Relaxed structures: Mg2AgAlTe4

In Mg2AgAlTe4, every Ag atom was replaced by Na, Cu or Au. Each began in the structure of Mg2AgAlTe4, and the atoms and the lattice relaxed within its symmetry.

Mg2AgAlTe4 (I-42m), relaxed in PBEsol (GPAW):
{"group": "I-42m", "cell": {"a": 6.358, "c": 12.479}, "sites": [["Ag", "2a", 0, 0, 0], ["Al", "2b", 0, 0, 0.5], ["Mg", "4d", 0, 0.5, 0.25], ["Te", "8i", 0.2408, 0.2408, 0.6194]]}

Mg2AgAlTe4 (I-42m), relaxed in vdW-DF3-opt2 (Quantum ESPRESSO):
{"group": "I-42m", "cell": {"a": 6.424, "c": 12.496}, "sites": [["Ag", "2a", 0, 0, 0], ["Al", "2b", 0, 0, 0.5], ["Mg", "4d", 0, 0.5, 0.25], ["Te", "8i", 0.2388, 0.2388, 0.6207]]}

Mg2AgAlTe4 (I-42m), relaxed in vdW-DF-cx (SIESTA):
{"group": "I-42m", "cell": {"a": 6.41, "c": 12.541}, "sites": [["Ag", "2a", 0, 0, 0], ["Al", "2b", 0, 0, 0.5], ["Mg", "4d", 0, 0.5, 0.25], ["Te", "8i", 0.2399, 0.2399, 0.6195]]}

Mg2NaAlTe4 (I-42m), relaxed in PBEsol (GPAW):
{"group": "I-42m", "cell": {"a": 6.754, "c": 11.746}, "sites": [["Al", "2b", 0, 0, 0.5], ["Mg", "4d", 0, 0.5, 0.25], ["Na", "2a", 0, 0, 0], ["Te", "8i", 0.2246, 0.2246, 0.6269]]}

Mg2NaAlTe4 (I-42m), relaxed in vdW-DF3-opt2 (Quantum ESPRESSO):
{"group": "I-42m", "cell": {"a": 6.756, "c": 11.893}, "sites": [["Al", "2b", 0, 0, 0.5], ["Mg", "4d", 0, 0.5, 0.25], ["Na", "2a", 0, 0, 0], ["Te", "8i", 0.226, 0.226, 0.6264]]}

Mg2NaAlTe4 (I-42m), relaxed in HSE06 (VASP):
{"group": "I-42m", "cell": {"a": 6.732, "c": 11.995}, "sites": [["Al", "2b", 0, 0, 0.5], ["Mg", "4d", 0, 0.5, 0.25], ["Na", "2a", 0, 0, 0], ["Te", "8i", 0.2236, 0.2236, 0.6268]]}

Mg2CuAlTe4 (I-42m), relaxed in PBEsol (GPAW):
{"group": "I-42m", "cell": {"a": 6.178, "c": 12.554}, "sites": [["Al", "2b", 0, 0, 0.5], ["Cu", "2a", 0, 0, 0], ["Mg", "4d", 0, 0.5, 0.25], ["Te", "8i", 0.2462, 0.2462, 0.1142]]}

Mg2CuAlTe4 (I-42m), relaxed in vdW-DF3-opt2 (Quantum ESPRESSO):
{"group": "I-42m", "cell": {"a": 6.229, "c": 12.58}, "sites": [["Al", "2b", 0, 0, 0.5], ["Cu", "2a", 0, 0, 0], ["Mg", "4d", 0, 0.5, 0.25], ["Te", "8i", 0.2476, 0.2476, 0.1153]]}

Mg2AuAlTe4 (I-42m), relaxed in PBEsol (GPAW):
{"group": "I-42m", "cell": {"a": 6.319, "c": 12.542}, "sites": [["Al", "2b", 0, 0, 0.5], ["Au", "2a", 0, 0, 0], ["Mg", "4d", 0, 0.5, 0.25], ["Te", "8i", 0.2427, 0.2427, 0.6188]]}

Mg2AuAlTe4 (I-42m), relaxed in vdW-DF3-opt2 (Quantum ESPRESSO):
{"group": "I-42m", "cell": {"a": 6.383, "c": 12.55}, "sites": [["Al", "2b", 0, 0, 0.5], ["Au", "2a", 0, 0, 0], ["Mg", "4d", 0, 0.5, 0.25], ["Te", "8i", 0.2409, 0.2409, 0.62]]}

Mg2AuAlTe4 (I-42m), relaxed in vdW-DF-cx (SIESTA):
{"group": "I-42m", "cell": {"a": 6.372, "c": 12.618}, "sites": [["Al", "2b", 0, 0, 0.5], ["Au", "2a", 0, 0, 0], ["Mg", "4d", 0, 0.5, 0.25], ["Te", "8i", 0.2414, 0.2414, 0.6193]]}

Mg2AuAlTe4 (I-42m), held on the lattice of Mg2AgAlTe4, relaxed in PBEsol (GPAW):
{"group": "I-42m", "cell": {"a": 6.358, "c": 12.48}, "sites": [["Al", "2b", 0, 0, 0.5], ["Au", "2a", 0, 0, 0], ["Mg", "4d", 0, 0.5, 0.25], ["Te", "8i", 0.2426, 0.2426, 0.6187]]}

Mg2AuAlTe4 (I-42m), held on the lattice of Mg2AgAlTe4, relaxed in vdW-DF3-opt2 (Quantum ESPRESSO):
{"group": "I-42m", "cell": {"a": 6.424, "c": 12.496}, "sites": [["Al", "2b", 0, 0, 0.5], ["Au", "2a", 0, 0, 0], ["Mg", "4d", 0, 0.5, 0.25], ["Te", "8i", 0.2408, 0.2408, 0.6199]]}

Mg2AuAlTe4 (I-42m), held on the lattice of Mg2AgAlTe4, relaxed in r2SCAN (VASP):
{"group": "I-42m", "cell": {"a": 6.427, "c": 12.472}, "sites": [["Al", "2b", 0, 0, 0.5], ["Au", "2a", 0, 0, 0], ["Mg", "4d", 0, 0.5, 0.25], ["Te", "8i", 0.2403, 0.2403, 0.6194]]}

Mg2AuAlTe4 (I-42m), held on the lattice of Mg2AgAlTe4, relaxed in HSE06 (VASP):
{"group": "I-42m", "cell": {"a": 6.43, "c": 12.481}, "sites": [["Al", "2b", 0, 0, 0.5], ["Au", "2a", 0, 0, 0], ["Mg", "4d", 0, 0.5, 0.25], ["Te", "8i", 0.24, 0.24, 0.6193]]}
